Relaxed structures: Zr3Ag3Hg2

Hydrostatic pressure was applied to Zr3Ag3Hg2. The atoms and the lattice relaxed at each pressure.

Zr3Ag3Hg2 (Pmm2), at 2 GPa, relaxed in PBEsol:
{"group": "Pmm2", "cell": {"a": 4.932, "b": 5.844, "c": 5.303}, "sites": [["Ag", "1b", 0, 0.5, 0.3504], ["Ag", "2g", 0, 0.2572, 0.8424], ["Hg", "1a", 0, 0, 0.3353], ["Hg", "1d", 0.5, 0.5, 0.6633], ["Zr", "1c", 0.5, 0, 0.651], ["Zr", "2h", 0.5, 0.246, 0.1576]]}

Zr3Ag3Hg2 (Pmm2), at 4 GPa, relaxed in PBEsol:
{"group": "Pmm2", "cell": {"a": 4.91, "b": 5.819, "c": 5.262}, "sites": [["Ag", "1b", 0, 0.5, 0.3501], ["Ag", "2g", 0, 0.257, 0.8419], ["Hg", "1a", 0, 0, 0.335], ["Hg", "1d", 0.5, 0.5, 0.6634], ["Zr", "1c", 0.5, 0, 0.6516], ["Zr", "2h", 0.5, 0.2463, 0.1581]]}

Zr3Ag3Hg2 (Pmm2), at 8 GPa, relaxed in PBEsol:
{"group": "Pmm2", "cell": {"a": 4.87, "b": 5.775, "c": 5.189}, "sites": [["Ag", "1b", 0, 0.5, 0.3495], ["Ag", "2g", 0, 0.2569, 0.841], ["Hg", "1a", 0, 0, 0.3344], ["Hg", "1d", 0.5, 0.5, 0.6637], ["Zr", "1c", 0.5, 0, 0.6526], ["Zr", "2h", 0.5, 0.247, 0.1589]]}
